SbBN2 (P21/m)

SbBN2 was derived from AlBN2 (P21/m; itself made from BN by substitution) by replacing Al by Sb.

How was it computed?
r2SCAN+D3(BJ): meta-GGA DFT (VASP), gave the structure

Computing times, on virtual CPUs of a shared Intel Xeon server
Method | k-points | One run
r2SCAN+D3(BJ) (VASP) | 8×14×4 | not given
r2SCAN+D3(BJ) (GPAW) | 8×14×4 | 11 min on 8 CPUs
r2SCAN+rVV10 (VASP) | 8×14×4 | not given
HSE06+D3(BJ) (VASP) | 8×12×4 | not given
One run is the wall time to compute the 8-atom cell from scratch, at fixed geometry with those k-points, plus any analysis of its bands, orbitals and charges, which differs between methods. HSE06+D3(BJ) (VASP) takes its exact exchange from every second k-point along each axis.

An atom moved by 1.5 Å as the cell relaxed, so its bonds may not be those that it was built with. The cell's proportions changed by 107% as it relaxed. A machine-learned potential finds that this structure, once disturbed, distorts and gains at least 519 meV per atom. The density of states is a broadened average over interpolated bands, and can be 20% or more from the value at the Fermi level itself.

Where are the atoms?
data_SbBN2
_symmetry_space_group_name_H-M 'P21/m'
_symmetry_Int_Tables_number 11
_cell_length_a 7.578
_cell_length_b 2.598
_cell_length_c 7.967
_cell_angle_alpha 90
_cell_angle_beta 114.43
_cell_angle_gamma 90
loop_
_atom_site_label
_atom_site_fract_x
_atom_site_fract_y
_atom_site_fract_z
B1 0.7869 0.25 0.3241
N1 0.2081 0.25 0.6793
N2 0.4819 0.25 0.445
Sb1 0.2134 0.25 0.1625

What is known of its stability?
In r2SCAN+D3(BJ) it is unstable against its elements.

What does the calculation predict?
Formation energy (eV/atom): r2SCAN+D3(BJ) gives 0.371
Volume per atom (Å³): r2SCAN+D3(BJ) gives 17.86
Density of states at E_F (states/eV per atom): r2SCAN+D3(BJ) gives 0.08

It has no band gap in r2SCAN+D3(BJ), and the states at the Fermi level are mainly Sb p and N p. It has none in HSE06+D3(BJ) either. In GPAW, r2SCAN+D3(BJ) gives a formation energy of 0.427 eV/atom. With 11×18×5 k-points in place of 8×14×4, r2SCAN+D3(BJ) gives a density of states at E_F of 0.12 states/eV per atom.